Trigonal Co2Pt2Rh3 from first principles

This crystal was modelled from Co2Pt2Cu3 (R3m; itself made from Cu by substitution) by replacing Cu by Rh.

We optimised the atoms and lattice with plane-wave PBEsol in VASP, keeping the symmetry. We then ran r2SCAN (VASP) and GAM (VASP) on the result. For comparison we relaxed it with the machine-learned potential MACE-MPA-0.

Computing times, on virtual CPUs of a shared Intel Xeon server
Method | k-points | One run
PBEsol (VASP) | 16×16×16 | not given
GAM (VASP) | 16×16×16 | not given
r2SCAN (VASP) | 16×16×16 | not given
MACE-MPA-0 | n/a | under 1 s on 1 CPU
PBEsol+DMFT (w2dynamics) | 14×14×14 | 15 min on 16 CPUs
One run is the wall time to compute the 7-atom cell from scratch, at fixed geometry with those k-points, plus any analysis of its bands, orbitals and charges, which differs between methods. DMFT's k-points and times are for primitive cells, which can have fewer atoms, and one run covers its bands and all the iterations of its loop.

GAM is a nonseparable gradient functional of the Minnesota family, made for molecules, including those with transition metals. The density of states is a broadened average over interpolated bands, and can be 20% or more from the value at the Fermi level itself. The spins were started parallel, and another order may lie lower.

data_Co2Pt2Rh3
_symmetry_space_group_name_H-M 'R3m'
_symmetry_Int_Tables_number 160
_cell_length_a 2.668
_cell_length_b 2.668
_cell_length_c 45.197
_cell_angle_alpha 90
_cell_angle_beta 90
_cell_angle_gamma 120
loop_
_atom_site_label
_atom_site_fract_x
_atom_site_fract_y
_atom_site_fract_z
Co1 0 0 0.1403
Co2 0 0 0.7157
Rh1 0 0 0.0047
Rh2 0 0 0.5705
Rh3 0 0 0.4282
Pt1 0 0 0.2873
Pt2 0 0 0.8533

At 0 K, MACE-MPA-0 finds no imaginary vibration at the zone centre. In PBEsol it is unstable against its elements.

Formation energy (eV/atom): PBEsol gives 0.043, MACE-MPA-0 gives 0.029
Spin moment per atom (μB): PBEsol gives 0.61, r2SCAN gives 0.78, GAM gives 0.94
Volume per atom (Å³): PBEsol gives 13.27, MACE-MPA-0 gives 13.98
Bulk modulus (GPa): MACE-MPA-0 gives 239
Density of states at E_F (states/eV per atom): PBEsol gives 1.42, r2SCAN gives 1.20, GAM gives 1.33

It has no band gap in PBEsol, and the states at the Fermi level are mainly Rh d, Co d and Pt d. Dynamical mean-field theory (PBEsol+DMFT in w2dynamics; U = 7.3 eV and J = 0.88 eV on Co d; U = 4.5 eV and J = 0.67 eV on Rh d) describes the paramagnet at 600 K. Such results depend on U and J. The paramagnet is a metal whose quasiparticles are damped, so its mass enhancement is rough. It has a mass enhancement of 1.9 and unscreened d moments of up to 1.0 μB.